Trigonal Hf3P4 from first principles

This crystal was built from Th3N4 (R-3m) by replacing N by P, then replacing Th by Hf.

PBEsol: plane-wave DFT (our DFT code), gave the structure
r2SCAN: meta-GGA DFT (VASP), relaxed for itself
HISS: hybrid DFT (our DFT code), relaxed for itself

Computing times, on virtual CPUs of a shared AMD EPYC server
Method | k-points | One run
PBEsol (our DFT code) | 9×9×9 | 50 s on 1 CPU
r2SCAN (VASP) | 9×9×9 | not given
HISS (our DFT code) | 9×9×9 | 54 s on 12 CPUs
HSE06 (VASP) | 5×5×5 | not given
One run is the wall time to compute the 7-atom cell from scratch, at fixed geometry with those k-points, plus any analysis of its bands, orbitals and charges, which differs between methods.

The cell's proportions changed by 39% as it relaxed. A machine-learned potential finds that this structure, once disturbed, distorts and gains at least 119 meV per atom. PBEsol: This metal's shear constants change too much with the k-mesh or smearing to give. The formation energy's elemental references include orthorhombic P. HISS tends to make a metal's bands too wide and its moments too large, so a GGA is often nearer to measurement. HISS is a doubly range-separated hybrid on PBE, with exact exchange only at middle range. The density of states is a broadened average over interpolated bands, and can be 20% or more from the value at the Fermi level itself.

data_Hf3P4
_symmetry_space_group_name_H-M 'R-3m'
_symmetry_Int_Tables_number 166
_cell_length_a 3.723
_cell_length_b 3.723
_cell_length_c 30.102
_cell_angle_alpha 90
_cell_angle_beta 90
_cell_angle_gamma 120
loop_
_atom_site_label
_atom_site_fract_x
_atom_site_fract_y
_atom_site_fract_z
P1 0 0 0.1472
P2 0 0 0.382
Hf1 0 0 0
Hf2 0 0 0.2354

Property | Method and value
Formation energy (eV/atom) | PBEsol gives −0.958, r2SCAN gives −0.982
Volume per atom (Å³) | PBEsol gives 17.21, r2SCAN gives 17.83, HISS gives 17.91
Density of states at E_F (states/eV per atom) | PBEsol gives 0.45, r2SCAN gives 0.39, HISS gives 0.28
Highest phonon at Γ (cm⁻¹) | PBEsol gives 354, r2SCAN gives 352, HISS gives 361

It has no band gap in PBEsol, and the states at the Fermi level are mainly Hf d and P p. It has none in HISS either. With 12×12×12 k-points in place of 9×9×9, PBEsol gives a density of states at E_F of 0.41 states/eV per atom. r2SCAN in our DFT code has no result, as it relaxes the parent to another structure. OFR2 in the program VASP has no result, as it relaxes the parent to another structure.

At 0 K, PBEsol finds it unstable against strain.